Relaxed structures from a DFT study of Re on Al's site in Al2O3 (R-3c)

They can include metastable forms, forms that only their symmetry keeps from distorting, and reference structures, such as a clean host or a free molecule. Many lattices were held, and may come from another functional.

A supercell with the defect (31 Al, 48 O and 1 Re atoms, charge +1, net moment 3 μB), relaxed in r2SCAN:
80
Lattice="-4.7539 -8.2341 0 -9.5079 0 0 -4.7539 -2.7447 -8.6536" pbc="T T T"
Al -14.262 -8.234 -8.417
Al -9.527 -8.192 -8.443
Al -7.158 -4.154 -8.443
Al -11.839 -4.122 -8.443
O -13.362 -9.602 -7.57
O -8.538 -9.508 -7.606
O -11.159 -8.356 -7.565
O -15.896 -8.328 -7.57
O -13.527 -6.77 -7.571
O -8.78 -6.74 -7.579
O -10.956 -5.494 -7.579
O -6.198 -5.485 -7.566
O -13.472 -4.32 -7.605
O -8.787 -4.232 -7.578
O -11.166 -2.623 -7.566
O -6.513 -2.638 -7.606
Al -11.872 -6.856 -6.733
Al -7.142 -6.853 -6.733
Al -9.51 -2.759 -6.733
Re -4.754 -2.745 -6.704
Al -9.508 -5.489 -6.252
Al -16.567 -9.558 -6.249
Al -11.962 -9.569 -6.249
Al -14.256 -5.575 -6.249
O -14.966 -9.717 -5.399
O -10.298 -9.681 -5.358
O -12.628 -8.104 -5.399
O -7.865 -8.127 -5.409
O -15.192 -6.884 -5.398
O -10.431 -6.858 -5.41
O -12.613 -5.596 -5.409
O -7.861 -5.606 -5.41
O -5.484 -4.079 -5.359
O -10.232 -4.006 -5.41
O -12.742 -2.71 -5.358
O -8.046 -2.748 -5.409
Al -14.262 -8.234 -4.542
Al -9.502 -8.198 -4.546
Al -11.856 -4.141 -4.546
Al -7.165 -4.13 -4.546
Al -11.889 -6.864 -4.082
Al -7.127 -6.864 -4.082
Al -9.508 -2.74 -4.082
Al -4.754 -2.744 -3.978
O -10.965 -8.23 -3.238
O -6.209 -8.234 -3.238
O -13.534 -6.973 -3.238
O -8.778 -6.969 -3.246
O -11.155 -5.38 -3.247
O -6.407 -5.38 -3.238
O -8.591 -4.117 -3.247
O -3.827 -4.121 -3.24
O -11.152 -2.857 -3.238
O -6.408 -2.859 -3.239
O -8.781 -1.258 -3.238
O -4.025 -1.253 -3.24
Al -9.508 -5.489 -2.407
Al -4.753 -5.498 -2.407
Al -7.139 -1.369 -2.407
Al -2.369 -1.367 -2.407
Al -14.262 -8.234 -1.911
Al -9.51 -8.23 -1.92
Al -11.881 -4.117 -1.92
Al -7.133 -4.12 -1.92
O -7.866 -8.35 -1.095
O -12.613 -8.345 -1.067
O -5.484 -6.753 -1.068
O -10.231 -6.749 -1.086
O -12.805 -5.482 -1.095
O -8.056 -5.486 -1.085
O -10.236 -4.235 -1.085
O -5.483 -4.225 -1.087
O -7.853 -2.638 -1.095
O -3.109 -2.638 -1.087
O -10.426 -1.373 -1.067
O -5.67 -1.374 -1.087
Al -7.153 -6.856 -0.266
Al -11.869 -6.845 -0.266
Al -9.501 -2.767 -0.266
Al -4.754 -2.745 -0.239

A supercell with the defect (63 Al, 96 O and 1 Re atoms, charge +1, net moment 3 μB), relaxed in r2SCAN:
160
Lattice="9.5079 -5.4894 -4.3268 0 10.9788 -4.3268 9.5079 5.4894 4.3268" pbc="T T T"
Re 9.508 5.489 -6.703
Al 9.514 2.659 -6.253
Al 7.054 6.899 -6.253
Al 11.956 6.91 -6.253
O 8.579 1.352 -5.405
O 11.156 2.639 -5.411
O 8.778 4.157 -5.357
O 6.215 5.487 -5.411
O 11.027 5.524 -5.357
O 4.029 6.748 -5.41
O 8.718 6.787 -5.357
O 13.555 6.754 -5.404
O 11.152 8.342 -5.411
O 6.389 8.362 -5.405
Al 9.511 0.002 -4.561
Al 4.754 8.23 -4.561
Al 14.258 8.236 -4.561
Al 7.094 4.103 -4.539
Al 11.915 4.092 -4.539
Al 9.514 8.273 -4.539
Al 9.486 -2.7 -4.122
Al 7.127 1.366 -4.082
Al 11.885 1.366 -4.088
Al 4.748 5.493 -4.088
Al 14.27 5.489 -4.082
Al 2.426 9.603 -4.122
Al 7.127 9.613 -4.082
Al 11.891 9.61 -4.088
Al 16.611 9.565 -4.122
Al 9.508 5.489 -3.969
O 10.478 -4.018 -3.281
O 10.233 -1.251 -3.251
O 3.307 8.231 -3.251
O 0.789 9.403 -3.281
O 14.983 9.488 -3.251
O 17.256 11.083 -3.281
O 7.854 -2.866 -3.239
O 5.483 -1.259 -3.247
O 8.052 -0.001 -3.244
O 12.806 0.002 -3.249
O 5.481 1.262 -3.246
O 10.235 1.265 -3.248
O 3.108 2.857 -3.248
O 7.854 2.854 -3.239
O 12.612 2.851 -3.244
O 5.671 4.12 -3.244
O 10.434 4.112 -3.232
O 15.182 4.115 -3.246
O 3.107 5.377 -3.249
O 7.852 5.376 -3.232
O 12.618 5.375 -3.239
O 5.486 6.972 -3.248
O 10.238 6.98 -3.232
O 14.991 6.974 -3.244
O 8.052 8.24 -3.239
O 12.802 8.231 -3.248
O 17.571 8.235 -3.239
O 5.481 9.495 -3.244
O 10.241 9.497 -3.244
O 3.099 11.1 -3.239
O 7.861 11.09 -3.246
O 12.611 11.089 -3.249
Al 7.13 -1.361 -2.403
Al 11.882 -1.358 -2.409
Al 4.752 2.746 -2.406
Al 9.504 2.736 -2.393
Al 14.262 2.742 -2.406
Al 2.391 6.857 -2.409
Al 7.125 6.87 -2.393
Al 11.895 6.863 -2.393
Al 16.63 6.855 -2.403
Al 4.764 10.974 -2.403
Al 9.51 10.98 -2.406
Al 14.251 10.969 -2.409
Al 4.759 0.001 -1.93
Al 9.506 0.003 -1.922
Al 14.255 0 -1.931
Al 2.38 4.123 -1.931
Al 7.128 4.115 -1.905
Al 11.888 4.116 -1.905
Al 16.635 4.121 -1.93
Al 4.758 8.234 -1.922
Al 9.508 8.237 -1.905
Al 14.26 8.231 -1.922
Al 7.13 12.346 -1.93
Al 11.888 12.346 -1.931
O 3.839 -1.371 -1.085
O 8.585 -1.37 -1.081
O 13.337 -1.375 -1.084
O 1.649 -0.108 -1.069
O 6.404 -0.108 -1.083
O 11.155 -0.113 -1.085
O 15.901 -0.116 -1.097
O 4.034 1.485 -1.087
O 8.78 1.484 -1.081
O 13.531 1.484 -1.086
O 18.284 1.482 -1.069
O 6.211 2.745 -1.08
O 10.962 2.744 -1.079
O 1.456 2.755 -1.097
O 15.712 2.751 -1.087
O 4.027 4.008 -1.086
O 8.781 4.007 -1.079
O 13.533 4.007 -1.08
O 18.283 4.011 -1.085
O 1.649 5.605 -1.084
O 6.403 5.602 -1.079
O 11.155 5.601 -1.079
O 15.907 5.6 -1.083
O 3.832 6.864 -1.085
O 8.588 6.86 -1.079
O 13.341 6.861 -1.081
O 6.403 8.123 -1.081
O 11.158 8.122 -1.079
O 15.909 8.12 -1.081
O 4.029 9.718 -1.081
O 8.779 9.717 -1.08
O 13.536 9.717 -1.085
O 6.213 10.976 -1.083
O 10.965 10.977 -1.086
O 8.777 12.232 -1.087
O 6.4 13.829 -1.085
O 11.166 13.829 -1.097
O 8.59 15.094 -1.069
Al 2.397 1.392 -0.27
Al 16.611 1.38 -0.27
Al 9.515 13.696 -0.27
Al 7.132 1.372 -0.241
Al 11.883 1.371 -0.244
Al 4.754 5.491 -0.244
Al 9.508 5.489 -0.233
Al 14.261 5.491 -0.241
Al 7.13 9.605 -0.241
Al 11.886 9.606 -0.244
Al 9.509 2.743 0.244
Al 4.768 2.751 0.236
Al 14.249 2.754 0.236
Al 7.129 6.861 0.244
Al 11.885 6.863 0.244
Al 9.506 10.963 0.236
O 5.676 1.371 1.08
O 10.428 1.37 1.079
O 15.159 1.382 1.081
O 3.125 2.649 1.081
O 7.86 2.635 1.083
O 12.61 2.633 1.076
O 5.484 4.231 1.076
O 10.233 4.229 1.086
O 8.054 5.491 1.086
O 12.804 5.489 1.083
O 10.237 6.748 1.086
O 5.48 6.752 1.079
O 7.86 8.344 1.083
O 10.43 9.604 1.076
O 7.857 10.867 1.08
O 10.239 12.437 1.081
Al 7.129 4.12 1.909
Al 11.883 4.113 1.909
Al 9.512 8.234 1.909
Al 9.508 5.489 2.406

A supercell with the defect (31 Al, 48 O and 1 Re atoms, charge +1, net moment 3 μB), relaxed in HSE06:
80
Lattice="-4.7509 -8.2288 0 -9.5018 0 0 -4.7509 -2.7429 -8.6486" pbc="T T T"
Al -14.253 -8.229 -8.412
Al -9.52 -8.188 -8.438
Al -7.153 -4.15 -8.438
Al -11.833 -4.119 -8.438
O -13.353 -9.596 -7.567
O -8.538 -9.509 -7.602
O -11.152 -8.351 -7.562
O -15.887 -8.323 -7.567
O -13.519 -6.764 -7.568
O -8.775 -6.736 -7.575
O -10.949 -5.49 -7.576
O -6.194 -5.482 -7.563
O -13.468 -4.31 -7.601
O -8.781 -4.23 -7.575
O -11.159 -2.621 -7.563
O -6.5 -2.637 -7.602
Al -11.864 -6.852 -6.731
Al -7.138 -6.849 -6.731
Al -9.504 -2.757 -6.731
Re -4.751 -2.744 -6.694
Al -16.557 -9.552 -6.246
Al -11.955 -9.562 -6.246
Al -14.247 -5.573 -6.246
Al -9.502 -5.486 -6.249
O -14.956 -9.711 -5.397
O -10.289 -9.678 -5.36
O -12.62 -8.099 -5.397
O -7.86 -8.122 -5.408
O -15.183 -6.88 -5.397
O -10.425 -6.853 -5.408
O -12.605 -5.592 -5.407
O -7.856 -5.603 -5.408
O -5.479 -4.072 -5.361
O -10.226 -4.004 -5.409
O -12.739 -2.709 -5.361
O -8.041 -2.746 -5.407
Al -14.253 -8.229 -4.542
Al -9.496 -8.193 -4.546
Al -11.849 -4.137 -4.546
Al -7.16 -4.128 -4.546
Al -11.881 -6.859 -4.08
Al -7.123 -6.86 -4.08
Al -9.502 -2.738 -4.08
Al -4.751 -2.743 -3.97
O -10.957 -8.225 -3.238
O -6.205 -8.229 -3.238
O -13.526 -6.969 -3.237
O -8.772 -6.965 -3.246
O -11.149 -5.376 -3.246
O -6.403 -5.376 -3.238
O -8.585 -4.114 -3.246
O -3.825 -4.118 -3.238
O -11.146 -2.855 -3.238
O -6.405 -2.857 -3.238
O -8.776 -1.257 -3.238
O -4.022 -1.252 -3.238
Al -9.502 -5.486 -2.408
Al -4.75 -5.496 -2.407
Al -7.135 -1.368 -2.408
Al -2.367 -1.366 -2.407
Al -14.253 -8.229 -1.911
Al -9.504 -8.225 -1.918
Al -11.873 -4.115 -1.918
Al -7.129 -4.118 -1.918
O -12.604 -8.34 -1.069
O -7.861 -8.345 -1.095
O -10.225 -6.744 -1.086
O -5.481 -6.748 -1.07
O -12.797 -5.479 -1.095
O -8.051 -5.484 -1.085
O -10.229 -4.233 -1.085
O -5.479 -4.223 -1.087
O -7.848 -2.637 -1.095
O -3.107 -2.636 -1.087
O -10.42 -1.373 -1.069
O -5.667 -1.373 -1.087
Al -7.148 -6.853 -0.267
Al -11.863 -6.842 -0.267
Al -9.496 -2.764 -0.267
Al -4.751 -2.743 -0.241

A supercell with the defect (31 Al, 48 O and 1 Re atoms, charge +1, net moment 3 μB), relaxed in PBEsol:
80
Lattice="-4.7727 -8.2666 0 -9.5455 0 0 -4.7727 -2.7555 -8.6721" pbc="T T T"
Al -9.565 -8.227 -8.458
Al -7.184 -4.17 -8.458
Al -11.888 -4.136 -8.458
Al -14.319 -8.267 -8.433
O -13.411 -9.641 -7.589
O -8.577 -9.555 -7.62
O -15.962 -8.364 -7.589
O -11.205 -8.39 -7.583
O -13.582 -6.792 -7.59
O -8.817 -6.766 -7.596
O -10.998 -5.514 -7.596
O -6.221 -5.508 -7.584
O -13.531 -4.329 -7.619
O -8.821 -4.25 -7.595
O -11.211 -2.631 -7.584
O -6.529 -2.647 -7.62
Al -11.92 -6.883 -6.752
Al -7.171 -6.881 -6.752
Al -9.546 -2.769 -6.752
Re -4.773 -2.756 -6.712
Al -16.636 -9.599 -6.262
Al -12.005 -9.608 -6.262
Al -14.314 -5.593 -6.261
Al -9.546 -5.511 -6.264
O -15.024 -9.758 -5.412
O -10.335 -9.723 -5.372
O -7.896 -8.159 -5.423
O -12.677 -8.135 -5.413
O -15.255 -6.911 -5.412
O -10.475 -6.885 -5.422
O -12.662 -5.619 -5.422
O -7.891 -5.631 -5.422
O -5.505 -4.091 -5.373
O -10.272 -4.021 -5.423
O -8.079 -2.759 -5.422
O -12.797 -2.722 -5.373
Al -14.318 -8.267 -4.557
Al -9.539 -8.23 -4.56
Al -11.904 -4.158 -4.56
Al -7.194 -4.146 -4.56
Al -11.936 -6.891 -4.089
Al -7.155 -6.891 -4.089
Al -9.546 -2.751 -4.089
Al -4.773 -2.755 -3.986
O -8.812 -6.998 -3.254
O -11.201 -5.4 -3.254
O -8.624 -4.132 -3.254
O -11.005 -8.262 -3.247
O -6.231 -8.267 -3.247
O -13.589 -7.003 -3.246
O -6.434 -5.398 -3.247
O -3.841 -4.138 -3.249
O -11.198 -2.871 -3.246
O -6.436 -2.871 -3.248
O -8.817 -1.261 -3.247
O -4.041 -1.256 -3.249
Al -9.546 -5.511 -2.416
Al -4.773 -5.52 -2.416
Al -7.167 -1.374 -2.417
Al -2.378 -1.373 -2.416
Al -14.318 -8.267 -1.912
Al -9.547 -8.263 -1.922
Al -11.929 -4.135 -1.921
Al -7.162 -4.136 -1.922
O -12.661 -8.379 -1.071
O -7.894 -8.386 -1.096
O -10.27 -6.774 -1.089
O -5.506 -6.778 -1.072
O -12.859 -5.505 -1.096
O -8.091 -5.507 -1.089
O -10.276 -4.255 -1.089
O -5.504 -4.244 -1.091
O -7.884 -2.646 -1.097
O -3.12 -2.647 -1.091
O -10.47 -1.38 -1.071
O -5.694 -1.379 -1.091
Al -11.916 -6.874 -0.27
Al -7.181 -6.883 -0.27
Al -9.54 -2.778 -0.27
Al -4.773 -2.756 -0.244
